Relaxed structures: Cs4Ca2Te3S

Shear strain was applied to Cs4Ca2Te3S between [001] and [010]. The strain is the decrease of the right angle between them, in hundredths of a radian. Indices refer to the conventional cell of the ordered crystal (Cm). Only the atoms relaxed in the strained cells.

Cs4Ca2Te3S (Cm), relaxed in r2SCAN (our DFT code):
{"group": "Cm", "cell": {"a": 16.755, "b": 7.591, "c": 8.302, "beta": 116.05}, "sites": [["Ca", "4b", 0.0086, 0.2574, 0.9979], ["Cs", "2a", 0.1391, 0.5, 0.5144], ["Cs", "2a", 0.1506, 0, 0.7921], ["Cs", "2a", 0.3305, 0.5, 0.1726], ["Cs", "2a", 0.3637, 0, 0.5277], ["S", "2a", 0.0948, 0.5, 0.8961], ["Te", "2a", 0.1131, 0, 0.3011], ["Te", "2a", 0.3946, 0, 0.1034], ["Te", "2a", 0.3963, 0.5, 0.6967]]}

Cs4Ca2Te3S (Cm), relaxed in LDA (CP2K):
{"group": "Cm", "cell": {"a": 16.228, "b": 7.405, "c": 8.028, "beta": 115.99}, "sites": [["Ca", "4b", 0.0092, 0.2571, 0.9981], ["Cs", "2a", 0.1379, 0.5, 0.5102], ["Cs", "2a", 0.149, 0, 0.7944], ["Cs", "2a", 0.3328, 0.5, 0.1701], ["Cs", "2a", 0.3641, 0, 0.5319], ["S", "2a", 0.0974, 0.5, 0.8931], ["Te", "2a", 0.1133, 0, 0.3066], ["Te", "2a", 0.3931, 0, 0.1037], ["Te", "2a", 0.3939, 0.5, 0.6936]]}

Cs4Ca2Te3S (Cm), +1.5% shear strain between [001] and [010], relaxed in r2SCAN (our DFT code):
10
Lattice="4.5829 -3.7608 -7.534 -4.6399 -3.8297 7.5341 -3.6617 3.7675 -7.5209" pbc="T T T"
Cs -0.445 -0.06 -9.619
Te 2.83 -3.726 -5.971
Te -2.053 -0.032 -5.937
Cs -1.033 -3.805 -4.974
Cs -2.841 -0.17 -2.265
Te -6.638 -0.048 -1.693
S -1.59 -3.729 -1.424
Ca -0.143 -5.611 -0.147
Ca -0.076 -1.927 -0.112
Cs -2.943 -3.775 2.057

Cs4Ca2Te3S (Cm), +1.5% shear strain between [001] and [010], relaxed in PBEsol (our DFT code):
10
Lattice="4.5018 -3.7089 -7.3844 -4.5579 -3.7769 7.3844 -3.6139 3.7156 -7.382" pbc="T T T"
Cs -0.453 -0.073 -9.43
Te 2.757 -3.667 -5.838
Te -2.015 -0.033 -5.816
Cs -1.041 -3.749 -4.903
Cs -2.794 -0.208 -2.215
Te -6.495 -0.041 -1.664
S -1.587 -3.659 -1.415
Ca -0.149 -5.527 -0.154
Ca -0.07 -1.891 -0.108
Cs -2.89 -3.718 2.016

Cs4Ca2Te3S (Cm), +1.5% shear strain between [001] and [010], relaxed in LDA (CP2K):
10
Lattice="4.433 -3.669 -7.2992 -4.4881 -3.7362 7.2993 -3.5408 3.6755 -7.2859" pbc="T T T"
Cs -0.453 -0.063 -9.302
Te 2.728 -3.631 -5.75
Te -1.973 -0.035 -5.73
Cs -1.035 -3.714 -4.853
Cs -2.72 -0.181 -2.171
Te -6.377 -0.046 -1.642
S -1.578 -3.627 -1.416
Ca -0.145 -5.473 -0.156
Ca -0.07 -1.875 -0.11
Cs -2.817 -3.679 1.987

Cs4Ca2Te3S (Cm), +3% shear strain between [001] and [010], relaxed in r2SCAN (our DFT code):
10
Lattice="4.5544 -3.7264 -7.5339 -4.6684 -3.8641 7.5341 -3.6332 3.7398 -7.521" pbc="T T T"
Cs -0.442 -0.081 -9.619
Te 2.8 -3.678 -5.972
Te -2.053 -0.068 -5.938
Cs -1.06 -3.821 -4.974
Cs -2.847 -0.231 -2.267
Te -6.638 -0.113 -1.692
S -1.616 -3.706 -1.423
Ca -0.19 -5.605 -0.15
Ca -0.085 -1.92 -0.107
Cs -2.973 -3.771 2.058

Cs4Ca2Te3S (Cm), +3% shear strain between [001] and [010], relaxed in PBEsol (our DFT code):
10
Lattice="4.4737 -3.675 -7.3843 -4.586 -3.8108 7.3844 -3.5859 3.6882 -7.382" pbc="T T T"
Cs -0.451 -0.091 -9.43
Te 2.728 -3.622 -5.839
Te -2.014 -0.068 -5.817
Cs -1.067 -3.764 -4.903
Cs -2.799 -0.257 -2.217
Te -6.495 -0.106 -1.664
S -1.613 -3.641 -1.414
Ca -0.194 -5.523 -0.157
Ca -0.08 -1.887 -0.104
Cs -2.919 -3.717 2.017

Cs4Ca2Te3S (Cm), +3% shear strain between [001] and [010], relaxed in LDA (CP2K):
10
Lattice="4.4054 -3.6354 -7.2991 -4.5157 -3.7698 7.2993 -3.5133 3.6485 -7.286" pbc="T T T"
Cs -0.45 -0.084 -9.302
Te 2.699 -3.586 -5.75
Te -1.972 -0.07 -5.731
Cs -1.061 -3.731 -4.852
Cs -2.724 -0.224 -2.173
Te -6.378 -0.111 -1.643
S -1.604 -3.609 -1.415
Ca -0.189 -5.47 -0.158
Ca -0.08 -1.87 -0.106
Cs -2.846 -3.676 1.987

Cs4Ca2Te3S (Cm), +4.5% shear strain between [001] and [010], relaxed in r2SCAN (our DFT code):
10
Lattice="4.5259 -3.6919 -7.5339 -4.697 -3.8986 7.5342 -3.6047 3.7121 -7.521" pbc="T T T"
Cs -0.439 -0.094 -9.619
Te 2.771 -3.635 -5.972
Te -2.052 -0.104 -5.938
Cs -1.087 -3.838 -4.973
Cs -2.852 -0.265 -2.269
Te -6.639 -0.182 -1.693
S -1.643 -3.694 -1.422
Ca -0.233 -5.604 -0.151
Ca -0.097 -1.918 -0.105
Cs -3.003 -3.771 2.058

Cs4Ca2Te3S (Cm), +4.5% shear strain between [001] and [010], relaxed in PBEsol (our DFT code):
10
Lattice="4.4456 -3.641 -7.3843 -4.614 -3.8448 7.3844 -3.5578 3.6609 -7.382" pbc="T T T"
Cs -0.448 -0.099 -9.43
Te 2.699 -3.58 -5.839
Te -2.013 -0.104 -5.817
Cs -1.094 -3.78 -4.901
Cs -2.804 -0.285 -2.219
Te -6.497 -0.176 -1.665
S -1.639 -3.632 -1.413
Ca -0.236 -5.524 -0.156
Ca -0.093 -1.886 -0.103
Cs -2.949 -3.719 2.016

Cs4Ca2Te3S (Cm), +4.5% shear strain between [001] and [010], relaxed in LDA (CP2K):
10
Lattice="4.3778 -3.6018 -7.2991 -4.5433 -3.8034 7.2994 -3.4857 3.6215 -7.286" pbc="T T T"
Cs -0.446 -0.099 -9.302
Te 2.671 -3.544 -5.751
Te -1.97 -0.105 -5.732
Cs -1.087 -3.75 -4.85
Cs -2.729 -0.255 -2.174
Te -6.38 -0.179 -1.645
S -1.63 -3.597 -1.414
Ca -0.231 -5.468 -0.159
Ca -0.092 -1.868 -0.104
Cs -2.875 -3.675 1.986
